Relaxed structures from a DFT study of Cd on C's site in SiC (F-43m)

They can include metastable forms and reference structures, such as a clean host or a free molecule. Learned potentials proposed many of the starting structures, and made any amorphous part.

A periodic cell (C71CdSi72, charge +3, atomic moments summing to 0.4 μB), relaxed in r2SCAN:
144
Lattice="-8.7134 -6.535 6.535 -8.7134 -6.535 -6.535 8.7134 -6.535 6.535" pbc="T T T"
Si -6.338 -6.776 -4.115
C -5.445 -9.809 -3.258
C -7.644 -7.663 -3.226
C -5.429 -5.44 -3.244
Si -4.355 -10.899 -2.169
Si -10.877 -8.708 -2.182
Si -6.526 -8.761 -2.128
Si -4.318 -6.558 -2.136
Si -8.714 -6.537 -2.139
C -5.444 -11.981 -1.085
C -11.956 -9.798 -1.093
C -7.631 -9.819 -1.072
C -3.263 -9.805 -1.086
C -9.801 -7.625 -1.081
C -5.444 -7.632 -1.081
C -3.26 -5.443 -1.078
Si -13.038 -13.07 0.002
Si -8.714 -13.064 0.009
Si -10.877 -10.89 0.001
Si -6.534 -10.9 0.009
Si -2.207 -10.897 0.006
Si -8.715 -8.719 0.01
Si -4.355 -8.722 0.008
Si 0.003 -8.681 0.001
Si -6.535 -6.543 0.012
Si -2.17 -6.534 0.004
Si -4.364 -4.365 0.004
Si -2.218 -2.223 -0.014
C -9.804 -14.158 1.091
C -5.442 -14.155 1.088
C -11.976 -11.981 1.09
C -7.624 -11.978 1.088
C -3.27 -11.983 1.093
C -9.802 -9.805 1.095
C -5.443 -9.806 1.091
C -1.105 -9.789 1.086
C -7.624 -7.63 1.092
C -3.272 -7.619 1.085
C 1.093 -7.621 1.09
C -5.449 -5.451 1.091
C -1.079 -5.448 1.085
C -3.275 -3.283 1.093
C 1.09 -3.275 1.093
C -1.121 -1.124 1.111
Si -10.882 -13.073 2.183
Si -6.532 -13.056 2.166
Si -2.211 -13.072 2.183
Si -13.037 -10.894 2.18
Si -8.713 -10.899 2.175
Si -4.363 -10.889 2.182
Si -10.888 -8.719 2.177
Si -6.533 -8.718 2.173
Si -2.216 -8.675 2.202
Si 2.179 -8.681 2.181
Si -8.71 -6.539 2.174
Si -4.36 -6.534 2.175
Si 0.003 -6.529 2.183
Si -2.164 -4.362 2.168
Si 2.177 -4.367 2.188
Si 0 -2.214 2.182
Si -0.251 -10.687 2.437
C -7.63 -14.133 3.244
C -3.243 -5.457 3.244
C -11.974 -14.164 3.275
C -3.268 -14.162 3.271
C -9.804 -11.981 3.268
C -5.443 -11.978 3.265
C -1.129 -12.002 3.312
C -11.98 -9.804 3.272
C -7.617 -9.813 3.26
C -3.272 -9.8 3.277
C 1.097 -9.788 3.292
C -9.801 -7.628 3.267
C -5.446 -7.628 3.265
C -1.087 -7.622 3.273
C 3.267 -7.622 3.272
C 1.088 -5.448 3.275
C -1.088 -3.273 3.268
Si -6.519 -15.187 4.297
Si -8.726 -8.754 4.32
Si -6.534 -6.538 4.325
Si -4.294 -4.34 4.297
Si -10.881 -15.254 4.364
Si -8.712 -13.063 4.353
Si -4.355 -13.057 4.352
Si -10.89 -10.899 4.354
Si -6.532 -10.897 4.356
Si -2.224 -10.877 4.409
Si 2.176 -10.897 4.392
Si -4.365 -8.709 4.365
Si -0.014 -8.674 4.403
Si 4.349 -8.72 4.355
Si -2.174 -6.532 4.363
Si 2.18 -6.53 4.363
Si -0.002 -4.364 4.363
C -7.654 -16.293 5.4
C -9.801 -14.158 5.447
C -5.441 -14.137 5.443
C -7.622 -11.98 5.443
C -9.802 -9.808 5.445
C -5.447 -9.803 5.45
C 3.267 -9.805 5.449
C -7.614 -7.644 5.433
C -3.266 -7.627 5.448
C 5.442 -7.63 5.444
C -5.396 -5.48 5.395
C -1.089 -5.449 5.449
C -3.279 -11.984 5.465
C 1.09 -11.983 5.456
C -1.091 -9.8 5.455
C 1.096 -7.615 5.459
Si -6.038 -16.938 6.035
Si -8.943 -6.771 6.342
Si -4.297 -15.191 6.516
Si -6.533 -13.056 6.533
Si -2.165 -13.06 6.543
Si -8.71 -10.901 6.531
Si -4.366 -10.894 6.546
Si 0.002 -10.888 6.547
Si -6.538 -8.745 6.541
Si -2.177 -8.708 6.544
Si 2.181 -8.711 6.543
Si 4.35 -6.537 6.534
Cd -7.401 -18.266 7.421
C -3.246 -14.137 7.636
C -5.45 -11.98 7.632
C -1.081 -11.978 7.629
C -3.262 -9.811 7.623
C 1.089 -9.798 7.625
C -5.43 -7.645 7.62
C -5.404 -16.298 7.657
Si -4.361 -13.066 8.714
Si -2.171 -10.895 8.713
Si 2.179 -10.889 8.701
Si -4.319 -8.753 8.738
Si -0.001 -8.708 8.709
Si 4.359 -8.708 8.702
C -3.272 -11.976 9.799
C 1.093 -11.981 9.801
C -1.089 -9.803 9.801
C 3.272 -9.799 9.78
Si -2.213 -13.091 10.857
Si 0.002 -10.892 10.86
C -1.104 -11.974 11.97

A periodic cell (C71CdSi72, atomic moments summing to 1.1 μB), relaxed in r2SCAN:
144
Lattice="-8.7134 -6.535 6.535 -8.7134 -6.535 -6.535 8.7134 -6.535 6.535" pbc="T T T"
Si -6.346 -6.725 -4.173
C -7.62 -7.688 -3.215
C -5.382 -5.449 -3.215
Si -10.881 -8.71 -2.181
Si -8.708 -6.553 -2.159
Si -6.524 -8.756 -2.138
Si -4.315 -6.549 -2.139
C -9.805 -11.978 -1.081
C -5.436 -11.982 -1.085
C -11.97 -9.799 -1.096
C -7.623 -9.825 -1.067
C -3.267 -9.802 -1.094
C -9.797 -7.632 -1.078
C -5.439 -7.633 -1.079
C -3.248 -5.447 -1.068
Si -8.712 -13.059 0.009
Si -10.889 -10.89 0
Si -6.528 -10.902 0.01
Si -2.19 -10.895 -0.013
Si -8.712 -8.723 0.009
Si -4.349 -8.714 0.01
Si -6.534 -6.542 0.003
Si -2.167 -6.537 0.013
Si -4.363 -4.367 0.006
Si -2.21 -2.221 -0.011
C -1.14 -9.748 1.034
C -9.804 -14.152 1.091
C -11.979 -11.983 1.089
C -7.621 -11.979 1.092
C -3.258 -11.983 1.092
C -9.805 -9.807 1.092
C -5.438 -9.808 1.087
C -7.62 -7.633 1.09
C -3.28 -7.605 1.096
C 1.092 -7.628 1.09
C -5.457 -5.446 1.09
C -1.073 -5.446 1.085
C -3.279 -3.29 1.091
C 1.091 -3.273 1.09
C -1.138 -1.155 1.088
Cd 0.889 -11.774 1.283
Si -10.888 -13.072 2.18
Si -6.529 -13.062 2.169
Si -2.188 -13.088 2.179
Si -13.051 -10.891 2.179
Si -8.712 -10.901 2.171
Si -4.359 -10.89 2.183
Si -10.89 -8.716 2.174
Si -6.526 -8.72 2.175
Si -2.198 -8.689 2.206
Si 2.197 -8.699 2.177
Si -8.708 -6.544 2.175
Si -4.364 -6.527 2.176
Si 0.006 -6.526 2.185
Si -2.166 -4.364 2.172
Si 2.18 -4.362 2.184
Si 0.002 -2.2 2.181
Si -0.47 -10.418 2.658
C -7.624 -14.139 3.245
C -11.97 -14.168 3.272
C -3.269 -14.167 3.269
C -9.805 -11.98 3.265
C -5.439 -11.986 3.264
C -1.141 -12.04 3.329
C -11.978 -9.802 3.27
C -7.617 -9.822 3.25
C -3.299 -9.799 3.274
C 1.151 -9.747 3.328
C -9.801 -7.635 3.261
C -5.447 -7.622 3.267
C -1.086 -7.588 3.274
C 3.273 -7.616 3.269
C -3.255 -5.445 3.252
C 1.096 -5.444 3.274
C -1.086 -3.274 3.271
C 3.274 -3.277 3.273
Si -6.525 -15.21 4.315
Si -8.713 -13.065 4.348
Si -8.712 -8.751 4.322
Si -6.533 -6.535 4.342
Si -4.323 -4.35 4.323
Si -10.881 -15.253 4.359
Si -4.349 -13.064 4.357
Si -10.891 -10.898 4.356
Si -6.526 -10.898 4.351
Si -2.196 -10.867 4.384
Si 2.196 -10.893 4.375
Si -4.369 -8.713 4.36
Si -0.017 -8.69 4.385
Si 4.35 -8.718 4.354
Si -2.176 -6.523 4.359
Si 2.181 -6.532 4.366
Si 0.001 -4.365 4.364
Si 4.361 -4.364 4.357
C -7.621 -16.287 5.382
C -9.798 -14.153 5.441
C -5.439 -14.152 5.439
C -7.62 -11.983 5.439
C 1.093 -11.983 5.445
C -9.801 -9.813 5.439
C -7.612 -7.673 5.4
C -3.265 -7.626 5.444
C 5.442 -7.633 5.439
C -5.397 -5.455 5.399
C -3.28 -11.979 5.464
C -5.447 -9.807 5.45
C -1.087 -9.798 5.486
C 3.273 -9.802 5.456
C 1.09 -7.601 5.467
Si -6.339 -17.241 6.341
Si -8.894 -6.729 6.344
Si -8.708 -15.233 6.521
Si -4.314 -15.21 6.524
Si -6.534 -13.071 6.53
Si -2.167 -13.059 6.537
Si -8.707 -10.898 6.528
Si -4.364 -10.897 6.542
Si 0.006 -10.886 6.545
Si -6.534 -8.732 6.536
Si -2.177 -8.712 6.547
Si 2.18 -8.706 6.537
Si -4.341 -6.536 6.533
Si 4.362 -6.538 6.534
C -5.38 -16.284 7.622
C -3.247 -14.14 7.626
C -5.457 -11.982 7.624
C -1.073 -11.984 7.626
C -3.256 -9.818 7.625
C 1.095 -9.796 7.627
C -5.402 -7.669 7.616
C 3.276 -7.622 7.623
Si -4.362 -13.066 8.704
Si -2.168 -10.899 8.707
Si 2.179 -10.888 8.71
Si -4.324 -8.748 8.722
Si 0 -8.707 8.706
Si 4.36 -8.715 8.708
C -3.279 -11.98 9.782
C 1.091 -11.983 9.8
C -1.086 -9.802 9.796
C 3.273 -9.798 9.795
Si -2.211 -13.083 10.851
Si 0.001 -10.892 10.871
C -1.138 -11.984 11.919

A periodic cell (C35CdSi36, charge +4), relaxed in HSE06:
72
Lattice="0 -4.3567 8.7134 8.7134 0 4.3567 -4.3567 8.7134 0" pbc="T T T"
Cd 1.093 1.105 1.105
C -1.11 3.305 1.082
Si -2.228 4.41 2.2
Si 0.051 6.49 2.188
Si 2.491 -0.299 2.487
Si -0.307 2.499 2.493
C 1.082 -1.109 3.303
C -1.106 1.091 3.304
C 3.305 1.107 3.298
C 1.111 3.3 3.296
C -1.084 5.45 3.282
C 3.271 5.44 3.268
C 1.098 7.621 3.272
Si 2.152 6.487 4.347
Si 0.009 0.014 4.396
Si 4.416 0 4.405
Si 2.188 2.191 4.388
Si 6.513 2.187 4.366
Si -0.007 4.394 4.413
Si 4.358 4.352 4.359
Si -2.166 6.498 4.416
C 1.087 1.116 5.444
C 5.433 5.46 5.442
C 3.283 -1.083 5.453
C 5.463 1.107 5.468
C -1.088 3.276 5.462
C 3.277 3.274 5.45
C -3.272 5.437 5.463
C 1.115 5.442 5.458
C 3.246 7.608 5.462
Si 0.004 -2.174 6.513
Si 6.526 0.019 6.541
Si 2.2 0.063 6.496
Si 4.362 2.198 6.543
Si -2.183 4.362 6.527
Si 4.357 6.517 6.541
Si 0.063 6.557 6.507
Si 0.003 2.191 6.553
Si 2.199 4.352 6.55
C 1.082 -1.055 7.599
C 5.463 -1.078 7.627
C -1.084 1.095 7.631
C 3.281 1.098 7.625
C -3.254 3.243 7.607
C 1.096 3.273 7.628
C 5.449 3.279 7.638
C -1.057 5.442 7.602
C 3.274 5.454 7.63
Si 2.489 -1.865 8.409
Si 6.554 -2.167 8.713
Si 0.01 0.036 8.717
Si 4.407 0.046 8.698
Si -2.178 2.153 8.721
Si 2.186 2.187 8.706
Si 0.035 4.363 8.713
Si 4.349 4.363 8.718
Si 6.496 2.207 8.772
C 5.448 -3.253 9.788
C 3.304 -1.064 9.819
C 7.631 -1.081 9.808
C 1.112 1.082 9.797
C 5.457 1.086 9.826
C -1.055 3.243 9.793
C 3.269 3.266 9.805
Si 2.143 4.349 10.844
Si 4.398 -2.175 10.892
Si 2.187 0.021 10.887
Si 6.55 -0.003 10.909
Si 4.341 2.136 10.854
C 7.599 -3.248 11.959
C 5.453 -1.085 11.987
Si 4.061 4.065 12.774

A periodic cell (C35CdSi36, charge +3, net moment 1 μB), relaxed in HSE06:
72
Lattice="0 -4.3567 8.7134 8.7134 0 4.3567 -4.3567 8.7134 0" pbc="T T T"
C -1.122 3.292 1.086
Si -2.227 4.393 2.197
Si 0.028 6.5 2.189
Si 2.389 -0.254 2.429
Si -0.299 2.409 2.467
C 1.06 -1.12 3.305
C -1.152 1.072 3.331
C 3.279 1.099 3.281
C 1.095 3.284 3.283
C -1.096 5.445 3.276
C 3.265 5.436 3.265
C 1.091 7.617 3.268
Si 2.157 6.493 4.34
Si -0.013 0.002 4.391
Si 4.392 -0.008 4.383
Si 2.175 2.188 4.374
Si 6.508 2.179 4.365
Si 4.349 4.347 4.357
Si -0.017 4.378 4.393
Si -2.179 6.499 4.401
C 3.272 -1.089 5.438
C 1.072 1.115 5.43
C 3.268 3.264 5.444
C 1.118 5.431 5.432
C 5.424 5.453 5.445
C 5.448 1.095 5.459
C -1.097 3.269 5.455
C -3.279 5.431 5.463
C 3.23 7.595 5.467
Si -0.005 -2.181 6.518
Si 6.514 0.005 6.543
Si 2.189 0.063 6.484
Si -0.009 2.187 6.547
Si 4.355 2.192 6.538
Si 2.188 4.344 6.543
Si -2.185 4.353 6.528
Si 0.067 6.54 6.485
Si 4.341 6.512 6.544
C 1.066 -1.052 7.586
C 5.456 -1.09 7.627
C -1.094 1.09 7.631
C 3.272 1.099 7.623
C -3.267 3.251 7.621
C 1.089 3.262 7.625
C 5.438 3.271 7.636
C -1.028 5.417 7.563
C 3.261 5.441 7.631
Si 2.652 -1.733 8.238
Si 6.543 -2.177 8.713
Si -0.002 0.025 8.718
Si 4.406 0.049 8.703
Si -2.188 2.154 8.721
Si 2.179 2.184 8.707
Si 0.024 4.352 8.708
Si 4.341 4.354 8.718
Si 6.489 2.198 8.767
Cd 1.254 -2.997 9.658
C 5.441 -3.265 9.793
C 3.307 -1.06 9.826
C 7.617 -1.093 9.813
C 1.097 1.081 9.798
C 5.446 1.095 9.837
C -1.076 3.246 9.796
C 3.261 3.262 9.807
Si 4.385 -2.181 10.891
Si 2.178 0.015 10.887
Si 6.536 -0.007 10.91
Si 4.334 2.149 10.872
Si 2.148 4.344 10.859
C 7.601 -3.259 11.974
C 5.443 -1.093 11.988
Si 4.117 4.122 12.876

A periodic cell (C35CdSi36, charge +2), relaxed in HSE06:
72
Lattice="0 -4.3567 8.7134 8.7134 0 4.3567 -4.3567 8.7134 0" pbc="T T T"
Cd 1.179 1.474 1.033
C -1.15 3.306 1.083
Si -2.234 4.39 2.194
Si 0.027 6.495 2.185
Si 2.375 -0.238 2.379
Si -0.369 2.434 2.525
C 1.063 -1.116 3.29
C 3.276 1.091 3.272
C 1.1 3.284 3.292
C -1.098 5.441 3.273
C 3.265 5.434 3.266
C 1.092 7.611 3.264
C -1.192 1.054 3.365
Si 2.166 6.5 4.338
Si -0.019 -0.005 4.385
Si 4.384 -0.017 4.375
Si 2.174 2.179 4.369
Si 6.509 2.176 4.366
Si 4.348 4.343 4.354
Si -0.014 4.373 4.39
Si -2.178 6.504 4.39
C 3.273 -1.097 5.435
C 1.077 1.1 5.43
C 3.27 3.256 5.439
C 1.127 5.433 5.421
C 5.417 5.457 5.442
C 5.445 1.086 5.457
C -1.095 3.259 5.451
C -3.275 5.428 5.459
C 3.234 7.6 5.462
Si -0.003 -2.187 6.524
Si 2.191 0.038 6.497
Si 6.513 -0.006 6.549
Si -0.006 2.179 6.542
Si 4.352 2.184 6.538
Si -2.175 4.344 6.528
Si 2.188 4.34 6.535
Si 0.066 6.53 6.484
Si 4.335 6.516 6.541
C -0.987 5.393 7.525
C 1.067 -1.068 7.59
C 5.454 -1.099 7.628
C -1.092 1.082 7.627
C 3.274 1.089 7.623
C -3.267 3.248 7.62
C 1.099 3.249 7.619
C 5.431 3.264 7.635
C 3.261 5.436 7.628
Si 2.644 -1.811 8.258
Si 6.542 -2.182 8.71
Si -0.005 0.013 8.717
Si 4.396 0.029 8.704
Si -2.186 2.152 8.714
Si 2.185 2.174 8.704
Si 0.027 4.338 8.696
Si 4.341 4.348 8.717
Si 6.478 2.186 8.773
C 5.442 -3.275 9.791
C 3.314 -1.068 9.829
C 7.618 -1.103 9.815
C 1.1 1.07 9.797
C 5.429 1.088 9.846
C -1.065 3.23 9.788
C 3.261 3.257 9.808
Si 4.383 -2.186 10.889
Si 2.182 0.004 10.891
Si 6.533 -0.013 10.905
Si 4.334 2.151 10.882
Si 2.154 4.339 10.866
C 7.607 -3.264 11.979
C 5.444 -1.101 11.986
Si 4.164 4.154 12.91

A periodic cell (C35CdSi36, charge +1, net moment 3 μB), relaxed in HSE06:
72
Lattice="0 -4.3567 8.7134 8.7134 0 4.3567 -4.3567 8.7134 0" pbc="T T T"
Cd 1.095 1.079 1.093
C -1.148 3.335 1.078
Si -2.223 4.402 2.188
Si 0.038 6.486 2.18
Si 2.428 -0.252 2.433
Si -0.237 2.44 2.42
C 1.079 -1.15 3.336
C -1.132 1.091 3.322
C 3.334 1.098 3.327
C 1.106 3.336 3.321
C -1.091 5.444 3.28
C 3.266 5.439 3.264
C 1.092 7.611 3.266
Si 0.001 0.008 4.374
Si 4.407 -0.002 4.396
Si 2.188 2.195 4.363
Si 6.522 2.186 4.357
Si -0.007 4.385 4.402
Si 4.354 4.361 4.355
Si -2.176 6.496 4.409
Si 2.152 6.491 4.351
C 3.28 -1.087 5.449
C 1.089 1.119 5.421
C 3.277 3.275 5.448
C 5.42 5.47 5.447
C 5.472 1.099 5.47
C -1.094 3.271 5.453
C -3.276 5.421 5.473
C 1.095 5.442 5.454
C 3.206 7.573 5.454
Si -0.008 -2.178 6.519
Si 2.187 0.049 6.489
Si 6.537 0.008 6.545
Si -0.003 2.185 6.533
Si 4.364 2.192 6.538
Si -2.188 4.345 6.538
Si 2.184 4.355 6.54
Si 0.04 6.542 6.514
Si 4.342 6.532 6.543
C 5.453 -1.084 7.621
C 1.077 -1.025 7.554
C -1.091 1.092 7.617
C 3.277 1.096 7.612
C -3.27 3.202 7.573
C 1.09 3.262 7.618
C 5.441 3.279 7.633
C -1.048 5.437 7.571
C 3.262 5.445 7.632
Si 2.415 -1.921 8.466
Si 6.533 -2.174 8.709
Si 0 0.019 8.705
Si 4.397 0.034 8.698
Si -2.185 2.162 8.713
Si 2.18 2.173 8.7
Si 0.003 4.351 8.7
Si 4.345 4.355 8.72
Si 6.506 2.193 8.751
C 5.422 -3.267 9.775
C 7.618 -1.087 9.8
C 3.332 -1.036 9.808
C 1.113 1.064 9.793
C 5.449 1.089 9.803
C -1.033 3.202 9.793
C 3.256 3.258 9.796
Si 2.133 4.349 10.844
Si 4.375 -2.178 10.887
Si 2.192 0.004 10.886
Si 6.535 0.001 10.892
Si 4.342 2.137 10.856
C 7.555 -3.259 11.917
C 5.445 -1.083 11.981
Si 4.106 4.117 12.824

A periodic cell (C35CdSi36, net moment 2 μB), relaxed in HSE06:
72
Lattice="0 -4.3567 8.7134 8.7134 0 4.3567 -4.3567 8.7134 0" pbc="T T T"
Cd 1.099 1.167 1.097
C -1.166 3.344 1.078
Si -2.223 4.398 2.188
Si 0.036 6.486 2.179
Si 2.409 -0.235 2.4
Si -0.271 2.42 2.44
C 1.079 -1.145 3.328
C 3.33 1.095 3.32
C 1.104 3.335 3.326
C -1.093 5.445 3.279
C 3.265 5.439 3.264
C 1.093 7.611 3.264
C -1.17 1.08 3.358
Si 2.159 6.496 4.348
Si -0.008 0.006 4.37
Si 4.402 -0.003 4.39
Si 2.184 2.195 4.356
Si 6.525 2.188 4.36
Si -0.007 4.379 4.395
Si 4.354 4.36 4.355
Si -2.175 6.501 4.402
C 3.281 -1.089 5.444
C 1.09 1.116 5.418
C 3.277 3.271 5.446
C 1.104 5.445 5.443
C 5.415 5.473 5.449
C 5.471 1.096 5.469
C -1.094 3.269 5.454
C -3.274 5.421 5.472
C 3.205 7.576 5.454
Si -0.005 -2.178 6.526
Si 2.188 0.04 6.492
Si -0.003 2.184 6.531
Si 4.363 2.191 6.538
Si -2.179 4.343 6.542
Si 2.184 4.355 6.535
Si 0.045 6.538 6.507
Si 4.337 6.537 6.543
Si 6.538 0.005 6.553
C 1.08 -1.027 7.548
C -1.01 5.425 7.535
C 5.452 -1.087 7.622
C -1.089 1.089 7.618
C 3.278 1.094 7.612
C -3.274 3.209 7.582
C 1.097 3.257 7.616
C 5.435 3.278 7.635
C 3.261 5.445 7.632
Si 2.452 -1.941 8.444
Si 6.532 -2.173 8.708
Si 0.001 0.006 8.707
Si 4.396 0.03 8.701
Si -2.184 2.163 8.711
Si 2.183 2.169 8.7
Si 0.003 4.345 8.691
Si 4.343 4.354 8.72
Si 6.501 2.191 8.756
C 5.422 -3.271 9.776
C 7.617 -1.092 9.805
C 3.347 -1.031 9.81
C 1.114 1.059 9.794
C 5.44 1.095 9.815
C -1.029 3.197 9.791
C 3.255 3.258 9.799
Si 4.371 -2.176 10.885
Si 2.193 -0.009 10.887
Si 6.532 0.002 10.893
Si 4.341 2.143 10.868
Si 2.138 4.349 10.85
C 7.559 -3.261 11.924
C 5.445 -1.086 11.982
Si 4.132 4.145 12.862

A periodic cell (C35CdSi36, charge -1, net moment 1 μB), relaxed in HSE06:
72
Lattice="0 -4.3567 8.7134 8.7134 0 4.3567 -4.3567 8.7134 0" pbc="T T T"
Cd 1.115 1.082 1.106
C -1.158 3.343 1.078
Si -2.215 4.397 2.188
Si 0.031 6.489 2.182
Si 2.419 -0.198 2.434
Si -0.234 2.393 2.408
C 1.107 3.334 3.322
C -1.09 5.438 3.282
C 3.265 5.437 3.263
C 1.096 7.609 3.265
C 1.087 -1.163 3.356
C -1.157 1.083 3.355
C 3.378 1.099 3.373
Si 2.168 6.502 4.35
Si 0.002 0.003 4.364
Si 4.419 -0.004 4.406
Si 2.197 2.195 4.352
Si 6.529 2.189 4.354
Si -0.004 4.374 4.392
Si 4.354 4.366 4.357
Si -2.173 6.496 4.407
C 1.096 1.122 5.413
C 1.101 5.445 5.441
C 3.21 7.582 5.447
C 3.285 -1.092 5.45
C 5.491 1.097 5.482
C -1.095 3.267 5.452
C 3.28 3.277 5.453
C -3.276 5.415 5.48
C 5.417 5.475 5.453
Si -0.014 -2.175 6.523
Si 2.189 0.042 6.486
Si -0.003 2.185 6.529
Si 4.369 2.189 6.539
Si -2.186 4.338 6.546
Si 2.184 4.36 6.537
Si 0.039 6.533 6.514
Si 4.345 6.552 6.546
Si 6.554 0.005 6.555
C 1.075 -1.012 7.533
C -1.024 5.426 7.537
C 5.452 -1.087 7.619
C -1.093 1.097 7.618
C 3.277 1.093 7.61
C -3.281 3.204 7.575
C 1.093 3.26 7.616
C 5.437 3.279 7.635
C 3.26 5.451 7.632
Si 2.396 -1.965 8.455
Si 6.526 -2.171 8.709
Si 0 0.009 8.704
Si 4.387 0.02 8.7
Si -2.187 2.178 8.719
Si 2.181 2.168 8.698
Si -0.018 4.344 8.694
Si 4.344 4.357 8.721
Si 6.506 2.186 8.75
C 5.403 -3.27 9.765
C 7.613 -1.084 9.8
C 3.33 -1.043 9.803
C 1.117 1.058 9.795
C 5.434 1.092 9.807
C -1.022 3.191 9.802
C 3.25 3.258 9.792
Si 2.121 4.351 10.836
Si 4.36 -2.181 10.891
Si 2.194 -0.011 10.884
Si 6.529 0.008 10.892
Si 4.339 2.146 10.869
C 7.516 -3.252 11.876
C 5.442 -1.079 11.981
Si 4.119 4.197 12.833

A periodic cell (C35CdSi36, charge -2), relaxed in HSE06:
72
Lattice="0 -4.3567 8.7134 8.7134 0 4.3567 -4.3567 8.7134 0" pbc="T T T"
Cd 1.107 1.086 1.086
C -1.168 3.359 1.074
Si -2.215 4.398 2.187
Si 0.032 6.485 2.182
Si 2.382 -0.221 2.4
Si -0.185 2.431 2.381
C -1.131 1.095 3.326
C 1.113 3.37 3.346
C -1.092 5.439 3.284
C 3.267 5.438 3.265
C 1.093 7.604 3.266
C 1.081 -1.182 3.367
C 3.358 1.089 3.354
Si 2.192 2.2 4.341
Si 0.004 0.004 4.353
Si 4.405 -0.006 4.395
Si -2.186 2.188 4.377
Si 6.541 2.185 4.354
Si -0.009 4.383 4.403
Si 4.356 4.367 4.356
Si -2.175 6.492 4.411
Si 2.157 6.493 4.356
C 1.095 1.129 5.406
C 3.186 7.55 5.449
C 3.281 -1.091 5.452
C 5.487 1.095 5.475
C -1.096 3.272 5.456
C 3.279 3.277 5.45
C -3.275 5.409 5.488
C 1.079 5.449 5.46
C 5.414 5.478 5.455
Si -0.011 -2.18 6.533
Si 2.187 0.046 6.483
Si 6.564 0.005 6.547
Si -0.006 2.187 6.526
Si 4.37 2.191 6.536
Si 2.177 4.361 6.539
Si 0.021 6.536 6.535
Si 4.335 6.55 6.547
Si -2.191 4.335 6.565
C 1.071 -0.993 7.519
C 5.457 -1.083 7.619
C -1.092 1.095 7.614
C 3.278 1.098 7.606
C -3.281 3.172 7.557
C 1.087 3.26 7.618
C 5.439 3.279 7.633
C -1.05 5.438 7.568
C 3.258 5.441 7.636
Si 2.375 -1.916 8.499
Si 6.526 -2.173 8.709
Si -0.002 0.007 8.699
Si 4.401 0.03 8.695
Si -2.187 2.177 8.712
Si 2.179 2.168 8.697
Si -0.027 4.346 8.7
Si 4.345 4.352 8.723
C 5.406 -3.275 9.77
C 7.616 -1.088 9.799
C 3.362 -1.007 9.811
C 1.122 1.052 9.795
C 5.455 1.095 9.787
C -1.012 3.172 9.8
C 3.251 3.251 9.792
Si 2.131 4.347 10.847
Si 4.355 -2.181 10.888
Si 2.202 -0.01 10.89
Si 6.532 0.007 10.886
Si 4.346 2.136 10.861
C 7.529 -3.267 11.889
C 5.446 -1.083 11.981
Si 4.146 4.158 12.865

A periodic cell (C35CdSi36), relaxed in HSE06:
72
Lattice="0 -4.3567 8.7134 8.7134 0 4.3567 -4.3567 8.7134 0" pbc="T T T"
Cd 1.146 1.11 1.132
C -1.152 3.327 1.081
Si -2.218 4.395 2.189
Si 0.033 6.491 2.183
Si -0.29 2.36 2.43
Si 2.449 -0.186 2.463
C 1.092 -1.15 3.348
C 1.1 3.294 3.293
C -1.088 5.436 3.28
C 3.262 5.435 3.259
C 1.101 7.612 3.266
C -1.181 1.069 3.381
C 3.396 1.104 3.39
Si 2.18 6.51 4.342
Si 0 0.001 4.374
Si 4.43 -0.005 4.416
Si 2.2 2.188 4.36
Si 6.515 2.193 4.354
Si -0.001 4.364 4.38
Si 4.351 4.364 4.357
Si -2.171 6.497 4.404
C 3.289 -1.095 5.449
C 1.094 1.117 5.419
C -1.096 3.261 5.448
C 1.124 5.442 5.421
C 3.243 7.62 5.444
C 5.494 1.097 5.488
C 3.279 3.275 5.453
C -3.278 5.419 5.474
C 5.419 5.472 5.45
Si -0.017 -2.17 6.512
Si 2.191 0.04 6.487
Si 0 2.184 6.531
Si 4.367 2.187 6.54
Si -2.183 4.34 6.53
Si 2.191 4.359 6.536
Si 0.056 6.529 6.493
Si 4.355 6.554 6.544
Si 6.545 0.005 6.562
C 1.075 -1.028 7.541
C -0.999 5.411 7.508
C 5.447 -1.092 7.617
C -1.095 1.099 7.623
C 3.276 1.088 7.613
C -3.284 3.244 7.603
C 1.097 3.26 7.615
C 5.434 3.278 7.637
C 3.262 5.459 7.627
Si 2.421 -1.995 8.395
Si 6.526 -2.17 8.708
Si 0 0.011 8.708
Si 4.372 0.01 8.702
Si -2.186 2.181 8.728
Si 2.182 2.169 8.699
Si -0.009 4.341 8.69
Si 4.342 4.362 8.717
Si 6.486 2.184 8.765
C 5.402 -3.267 9.762
C 3.296 -1.082 9.796
C 7.608 -1.081 9.801
C 1.114 1.062 9.794
C 5.413 1.089 9.828
C -1.028 3.204 9.806
C 3.25 3.264 9.793
Si 2.114 4.354 10.828
Si 4.362 -2.186 10.893
Si 2.184 -0.015 10.878
Si 6.526 0.007 10.898
Si 4.33 2.157 10.878
C 7.507 -3.237 11.869
C 5.436 -1.077 11.98
Si 4.107 4.253 12.822
